Relaxed structures: Y5As3

In Y5As3, one Y atom in 20 (15-fold site) was replaced by Sc, Sr or Hf. All runs used one cell of 32 atoms, in which the atoms and the lattice relaxed.

Y5As3 (P63/mcm), relaxed in r2SCAN:
{"group": "P6_3/mcm", "cell": {"a": 8.503, "c": 6.12}, "sites": [["As", "6g", 0, 0.3851, 0.75], ["Y", "4d", "1/3", "2/3", 0], ["Y", "6g", 0, 0.2513, 0.25]]}

Y5As3 (P63/mcm), relaxed in PBEsol:
{"group": "P6_3/mcm", "cell": {"a": 8.41, "c": 6.029}, "sites": [["As", "6g", 0, 0.3868, 0.75], ["Y", "4d", "1/3", "2/3", 0], ["Y", "6g", 0, 0.2509, 0.25]]}

Y5As3 (P63/mcm), relaxed in HSE06:
{"group": "P6_3/mcm", "cell": {"a": 8.467, "c": 6.124}, "sites": [["As", "6g", 0, 0.387, 0.75], ["Y", "4d", "1/3", "2/3", 0], ["Y", "6g", 0, 0.2509, 0.25]]}

Sc substituting for Y (15-fold site) in Y5As3 (P63/mcm), 1 in 20, relaxed in r2SCAN:
{"group": "Amm2", "cell": {"a": 12.221, "b": 14.639, "c": 8.495}, "sites": [["As", "2a", 0, 0, 0.6143], ["As", "2b", 0.5, 0, 0.6116], ["As", "4c", 0.2511, 0, 0.3855], ["As", "4d", 0, 0.1929, 0.1926], ["As", "4e", 0.5, 0.1874, 0.194], ["As", "8f", 0.2504, 0.1927, 0.8074], ["Sc", "2b", 0.5, 0, 0.2565], ["Y", "2a", 0, 0, 0.2508], ["Y", "4c", 0.2495, 0, 0.7472], ["Y", "4d", 0, 0.1255, 0.8746], ["Y", "4e", 0.5, 0.1247, 0.875], ["Y", "8f", 0.1254, 0.1667, 0.4996], ["Y", "8f", 0.2529, 0.1247, 0.1255], ["Y", "8f", 0.3757, 0.1667, 0.4997]]}

Sc substituting for Y (15-fold site) in Y5As3 (P63/mcm), 1 in 20, relaxed in PBEsol:
{"group": "Amm2", "cell": {"a": 12.038, "b": 14.485, "c": 8.405}, "sites": [["As", "2a", 0, 0, 0.6097], ["As", "2b", 0.5, 0, 0.6125], ["As", "4c", 0.2483, 0, 0.3872], ["As", "4d", 0, 0.1885, 0.1946], ["As", "4e", 0.5, 0.1937, 0.1934], ["As", "8f", 0.2498, 0.1935, 0.8066], ["Sc", "2a", 0, 0, 0.2564], ["Y", "2b", 0.5, 0, 0.2503], ["Y", "4c", 0.2503, 0, 0.7477], ["Y", "4d", 0, 0.1245, 0.875], ["Y", "4e", 0.5, 0.1253, 0.8747], ["Y", "8f", 0.1243, 0.1669, 0.4999], ["Y", "8f", 0.2475, 0.1245, 0.1253], ["Y", "8f", 0.3746, 0.1666, 0.4996]]}

Sc substituting for Y (15-fold site) in Y5As3 (P63/mcm), 1 in 20, relaxed in HSE06:
{"group": "Amm2", "cell": {"a": 12.23, "b": 14.58, "c": 8.46}, "sites": [["As", "2a", 0, 0, 0.6093], ["As", "2b", 0.5, 0, 0.6126], ["As", "4c", 0.2487, 0, 0.3874], ["As", "4d", 0, 0.1885, 0.1949], ["As", "4e", 0.5, 0.1939, 0.1935], ["As", "8f", 0.2497, 0.1937, 0.8065], ["Sc", "2a", 0, 0, 0.256], ["Y", "2b", 0.5, 0, 0.2501], ["Y", "4c", 0.2505, 0, 0.7479], ["Y", "4d", 0, 0.1244, 0.8752], ["Y", "4e", 0.5, 0.1253, 0.8749], ["Y", "8f", 0.1243, 0.1668, 0.4998], ["Y", "8f", 0.2471, 0.1245, 0.1252], ["Y", "8f", 0.3745, 0.1665, 0.4996]]}

Sr substituting for Y (15-fold site) in Y5As3 (P63/mcm), 1 in 20, relaxed in r2SCAN:
{"group": "Amm2", "cell": {"a": 12.339, "b": 14.77, "c": 8.52}, "sites": [["As", "2a", 0, 0, 0.6167], ["As", "2b", 0.5, 0, 0.6187], ["As", "4c", 0.2435, 0, 0.3857], ["As", "4d", 0, 0.1921, 0.1927], ["As", "4e", 0.5, 0.1996, 0.191], ["As", "8f", 0.2495, 0.1926, 0.8071], ["Sr", "2b", 0.5, 0, 0.2418], ["Y", "2a", 0, 0, 0.2536], ["Y", "4c", 0.2498, 0, 0.7511], ["Y", "4d", 0, 0.1258, 0.8741], ["Y", "4e", 0.5, 0.1263, 0.8743], ["Y", "8f", 0.1247, 0.1672, 0.5011], ["Y", "8f", 0.2448, 0.126, 0.1249], ["Y", "8f", 0.3734, 0.1655, 0.4998]]}

Sr substituting for Y (15-fold site) in Y5As3 (P63/mcm), 1 in 20, relaxed in PBEsol:
{"group": "Amm2", "cell": {"a": 12.153, "b": 14.617, "c": 8.426}, "sites": [["As", "2a", 0, 0, 0.6147], ["As", "2b", 0.5, 0, 0.6175], ["As", "4c", 0.2431, 0, 0.3875], ["As", "4d", 0, 0.193, 0.1934], ["As", "4e", 0.5, 0.2002, 0.1923], ["As", "8f", 0.2498, 0.1935, 0.8063], ["Sr", "2b", 0.5, 0, 0.2409], ["Y", "2a", 0, 0, 0.253], ["Y", "4c", 0.2498, 0, 0.7512], ["Y", "4d", 0, 0.1255, 0.8742], ["Y", "4e", 0.5, 0.1262, 0.8748], ["Y", "8f", 0.1246, 0.1673, 0.5008], ["Y", "8f", 0.2453, 0.1258, 0.1248], ["Y", "8f", 0.3736, 0.1653, 0.4998]]}

Sr substituting for Y (15-fold site) in Y5As3 (P63/mcm), 1 in 20, relaxed in HSE06:
{"group": "Amm2", "cell": {"a": 12.348, "b": 14.716, "c": 8.487}, "sites": [["As", "2a", 0, 0, 0.6147], ["As", "2b", 0.5, 0, 0.6173], ["As", "4c", 0.2427, 0, 0.3878], ["As", "4d", 0, 0.1928, 0.1936], ["As", "4e", 0.5, 0.2007, 0.192], ["As", "8f", 0.2498, 0.1935, 0.806], ["Sr", "2b", 0.5, 0, 0.2414], ["Y", "2a", 0, 0, 0.2532], ["Y", "4c", 0.2496, 0, 0.7515], ["Y", "4d", 0, 0.1256, 0.8741], ["Y", "4e", 0.5, 0.1257, 0.8751], ["Y", "8f", 0.1247, 0.1677, 0.5012], ["Y", "8f", 0.2444, 0.1256, 0.1246], ["Y", "8f", 0.3735, 0.1653, 0.4994]]}

Hf substituting for Y (15-fold site) in Y5As3 (P63/mcm), 1 in 20, relaxed in r2SCAN:
{"group": "Amm2", "cell": {"a": 12.156, "b": 14.641, "c": 8.491}, "sites": [["As", "2a", 0, 0, 0.6117], ["As", "2b", 0.5, 0, 0.6128], ["As", "4c", 0.2438, 0, 0.3855], ["As", "4d", 0, 0.1862, 0.1939], ["As", "4e", 0.5, 0.193, 0.1922], ["As", "8f", 0.2497, 0.1924, 0.8075], ["Hf", "2a", 0, 0, 0.2646], ["Y", "2b", 0.5, 0, 0.2491], ["Y", "4c", 0.2503, 0, 0.7453], ["Y", "4d", 0, 0.1245, 0.8761], ["Y", "4e", 0.5, 0.1256, 0.8743], ["Y", "8f", 0.1236, 0.1671, 0.4991], ["Y", "8f", 0.244, 0.1247, 0.1262], ["Y", "8f", 0.3743, 0.1666, 0.499]]}

Hf substituting for Y (15-fold site) in Y5As3 (P63/mcm), 1 in 20, relaxed in PBEsol:
{"group": "Amm2", "cell": {"a": 11.976, "b": 14.486, "c": 8.402}, "sites": [["As", "2a", 0, 0, 0.6112], ["As", "2b", 0.5, 0, 0.6095], ["As", "4c", 0.257, 0, 0.387], ["As", "4d", 0, 0.1939, 0.193], ["As", "4e", 0.5, 0.187, 0.1948], ["As", "8f", 0.2501, 0.1933, 0.8066], ["Hf", "2b", 0.5, 0, 0.2632], ["Y", "2a", 0, 0, 0.2487], ["Y", "4c", 0.2498, 0, 0.746], ["Y", "4d", 0, 0.1255, 0.8744], ["Y", "4e", 0.5, 0.1243, 0.876], ["Y", "8f", 0.1257, 0.1663, 0.499], ["Y", "8f", 0.255, 0.1245, 0.126], ["Y", "8f", 0.3762, 0.1676, 0.4997]]}

Hf substituting for Y (15-fold site) in Y5As3 (P63/mcm), 1 in 20, relaxed in HSE06:
{"group": "Amm2", "cell": {"a": 12.16, "b": 14.587, "c": 8.456}, "sites": [["As", "2a", 0, 0, 0.6099], ["As", "2b", 0.5, 0, 0.6113], ["As", "4c", 0.2434, 0, 0.3872], ["As", "4d", 0, 0.1872, 0.1945], ["As", "4e", 0.5, 0.194, 0.1932], ["As", "8f", 0.25, 0.1933, 0.8066], ["Hf", "2a", 0, 0, 0.2635], ["Y", "2b", 0.5, 0, 0.2484], ["Y", "4c", 0.2504, 0, 0.746], ["Y", "4d", 0, 0.1244, 0.8763], ["Y", "4e", 0.5, 0.1255, 0.8747], ["Y", "8f", 0.1236, 0.1672, 0.4991], ["Y", "8f", 0.2441, 0.1246, 0.126], ["Y", "8f", 0.3743, 0.1662, 0.4991]]}
